Relaxed structures: YCuO2

In YCuO2, one Y atom in 8 was replaced by Cd, La or Pb. All runs used one cell of 32 atoms, in which the atoms and the lattice relaxed.

YCuO2 (P63/mmc), relaxed in r2SCAN+rVV10:
{"group": "P6_3/mmc", "cell": {"a": 3.52, "c": 11.312}, "sites": [["Cu", "2d", "1/3", "2/3", 0.75], ["O", "4f", "1/3", "2/3", 0.5905], ["Y", "2a", 0, 0, 0]]}

YCuO2 (P63/mmc), relaxed in r2SCANh:
{"group": "P6_3/mmc", "cell": {"a": 3.526, "c": 11.332}, "sites": [["Cu", "2d", "1/3", "2/3", 0.75], ["O", "4f", "1/3", "2/3", 0.5905], ["Y", "2a", 0, 0, 0]]}

Cd substituting for Y in YCuO2 (P63/mmc), 1 in 8, spin-polarized, relaxed in r2SCAN:
{"group": "P-3m1", "cell": {"a": 7.027, "c": 11.425}, "sites": [["Cd", "1a", 0, 0, 0], ["Cu", "2d", "1/3", "2/3", 0.7491], ["Cu", "6i", 0.1702, 0.3404, 0.2505], ["O", "2d", "1/3", "2/3", 0.5905], ["O", "2d", "1/3", "2/3", 0.9065], ["O", "6i", 0.1665, 0.333, 0.4093], ["O", "6i", 0.1715, 0.343, 0.0942], ["Y", "1b", 0, 0, 0.5], ["Y", "3e", 0, 0.5, 0], ["Y", "3f", 0, 0.5, 0.5]]}

Cd substituting for Y in YCuO2 (P63/mmc), 1 in 8, spin-polarized, relaxed in PBEsol:
{"group": "P-3m1", "cell": {"a": 7.008, "c": 11.31}, "sites": [["Cd", "1a", 0, 0, 0], ["Cu", "2d", "1/3", "2/3", 0.7493], ["Cu", "6i", 0.1687, 0.3373, 0.2507], ["O", "2d", "1/3", "2/3", 0.5899], ["O", "2d", "1/3", "2/3", 0.9078], ["O", "6i", 0.1665, 0.333, 0.4099], ["O", "6i", 0.1711, 0.3423, 0.0935], ["Y", "1b", 0, 0, 0.5], ["Y", "3e", 0, 0.5, 0], ["Y", "3f", 0, 0.5, 0.5]]}

Cd substituting for Y in YCuO2 (P63/mmc), 1 in 8, spin-polarized, relaxed in r2SCAN+rVV10:
{"group": "P-3m1", "cell": {"a": 6.998, "c": 11.41}, "sites": [["Cd", "1a", 0, 0, 0], ["Cu", "2d", "1/3", "2/3", 0.7492], ["Cu", "6i", 0.1704, 0.3409, 0.2505], ["O", "2d", "1/3", "2/3", 0.5907], ["O", "2d", "1/3", "2/3", 0.9065], ["O", "6i", 0.1666, 0.3331, 0.4092], ["O", "6i", 0.1713, 0.3425, 0.0942], ["Y", "1b", 0, 0, 0.5], ["Y", "3e", 0, 0.5, 0], ["Y", "3f", 0, 0.5, 0.5]]}

La substituting for Y in YCuO2 (P63/mmc), 1 in 8, relaxed in r2SCAN:
{"group": "P-3m1", "cell": {"a": 7.147, "c": 11.321}, "sites": [["Cu", "2d", "1/3", "2/3", 0.7486], ["Cu", "6i", 0.1728, 0.3457, 0.2519], ["La", "1a", 0, 0, 0], ["O", "2d", "1/3", "2/3", 0.5889], ["O", "2d", "1/3", "2/3", 0.908], ["O", "6i", 0.1667, 0.3334, 0.4112], ["O", "6i", 0.1749, 0.3499, 0.0923], ["Y", "1b", 0, 0, 0.5], ["Y", "3e", 0, 0.5, 0], ["Y", "3f", 0, 0.5, 0.5]]}

La substituting for Y in YCuO2 (P63/mmc), 1 in 8, relaxed in PBEsol:
{"group": "P-3m1", "cell": {"a": 7.108, "c": 11.242}, "sites": [["Cu", "2d", "1/3", "2/3", 0.7487], ["Cu", "6i", 0.1735, 0.3469, 0.2518], ["La", "1a", 0, 0, 0], ["O", "2d", "1/3", "2/3", 0.5886], ["O", "2d", "1/3", "2/3", 0.9085], ["O", "6i", 0.1666, 0.3333, 0.4116], ["O", "6i", 0.1747, 0.3493, 0.0919], ["Y", "1b", 0, 0, 0.5], ["Y", "3e", 0, 0.5, 0], ["Y", "3f", 0, 0.5, 0.5]]}

La substituting for Y in YCuO2 (P63/mmc), 1 in 8, relaxed in r2SCAN+rVV10:
{"group": "P-3m1", "cell": {"a": 7.121, "c": 11.302}, "sites": [["Cu", "2d", "1/3", "2/3", 0.7487], ["Cu", "6i", 0.1729, 0.3459, 0.2519], ["La", "1a", 0, 0, 0], ["O", "2d", "1/3", "2/3", 0.589], ["O", "2d", "1/3", "2/3", 0.908], ["O", "6i", 0.1667, 0.3333, 0.4112], ["O", "6i", 0.175, 0.35, 0.0924], ["Y", "1b", 0, 0, 0.5], ["Y", "3e", 0, 0.5, 0], ["Y", "3f", 0, 0.5, 0.5]]}

La substituting for Y in YCuO2 (P63/mmc), 1 in 8, relaxed in r2SCANh:
{"group": "P-3m1", "cell": {"a": 7.132, "c": 11.324}, "sites": [["Cu", "2d", "1/3", "2/3", 0.7487], ["Cu", "6i", 0.1723, 0.3446, 0.2518], ["La", "1a", 0, 0, 0], ["O", "2d", "1/3", "2/3", 0.589], ["O", "2d", "1/3", "2/3", 0.908], ["O", "6i", 0.1667, 0.3334, 0.4111], ["O", "6i", 0.1749, 0.3498, 0.0924], ["Y", "1b", 0, 0, 0.5], ["Y", "3e", 0, 0.5, 0], ["Y", "3f", 0, 0.5, 0.5]]}

La substituting for Y in YCuO2 (P63/mmc), 1 in 8, relaxed in HSE06:
{"group": "P-3m1", "cell": {"a": 7.132, "c": 11.377}, "sites": [["Cu", "2d", "1/3", "2/3", 0.7487], ["Cu", "6i", 0.1719, 0.3438, 0.2518], ["La", "1a", 0, 0, 0], ["O", "2d", "1/3", "2/3", 0.5889], ["O", "2d", "1/3", "2/3", 0.9083], ["O", "6i", 0.1667, 0.3334, 0.4113], ["O", "6i", 0.1746, 0.3491, 0.092], ["Y", "1b", 0, 0, 0.5], ["Y", "3e", 0, 0.5, 0], ["Y", "3f", 0, 0.5, 0.5]]}

Pb substituting for Y in YCuO2 (P63/mmc), 1 in 8, spin-polarized, relaxed in r2SCAN:
{"group": "P-3m1", "cell": {"a": 7.1, "c": 11.39}, "sites": [["Cu", "2d", "1/3", "2/3", 0.749], ["Cu", "6i", 0.1727, 0.3454, 0.2526], ["O", "2d", "1/3", "2/3", 0.5898], ["O", "2d", "1/3", "2/3", 0.908], ["O", "6i", 0.1666, 0.3333, 0.411], ["O", "6i", 0.1754, 0.3509, 0.0952], ["Pb", "1a", 0, 0, 0], ["Y", "1b", 0, 0, 0.5], ["Y", "3e", 0, 0.5, 0], ["Y", "3f", 0, 0.5, 0.5]]}

Pb substituting for Y in YCuO2 (P63/mmc), 1 in 8, spin-polarized, relaxed in PBEsol:
{"group": "P-3m1", "cell": {"a": 7.065, "c": 11.318}, "sites": [["Cu", "2d", "1/3", "2/3", 0.749], ["Cu", "6i", 0.1748, 0.3496, 0.2529], ["O", "2d", "1/3", "2/3", 0.5895], ["O", "2d", "1/3", "2/3", 0.9082], ["O", "6i", 0.1666, 0.3333, 0.4115], ["O", "6i", 0.1759, 0.3517, 0.0951], ["Pb", "1a", 0, 0, 0], ["Y", "1b", 0, 0, 0.5], ["Y", "3e", 0, 0.5, 0], ["Y", "3f", 0, 0.5, 0.5]]}

Pb substituting for Y in YCuO2 (P63/mmc), 1 in 8, spin-polarized, relaxed in r2SCAN+rVV10:
{"group": "P-3m1", "cell": {"a": 7.071, "c": 11.375}, "sites": [["Cu", "2d", "1/3", "2/3", 0.7491], ["Cu", "6i", 0.1726, 0.3453, 0.2526], ["O", "2d", "1/3", "2/3", 0.59], ["O", "2d", "1/3", "2/3", 0.908], ["O", "6i", 0.1666, 0.3333, 0.4108], ["O", "6i", 0.175, 0.35, 0.0951], ["Pb", "1a", 0, 0, 0], ["Y", "1b", 0, 0, 0.5], ["Y", "3e", 0, 0.5, 0], ["Y", "3f", 0, 0.5, 0.5]]}
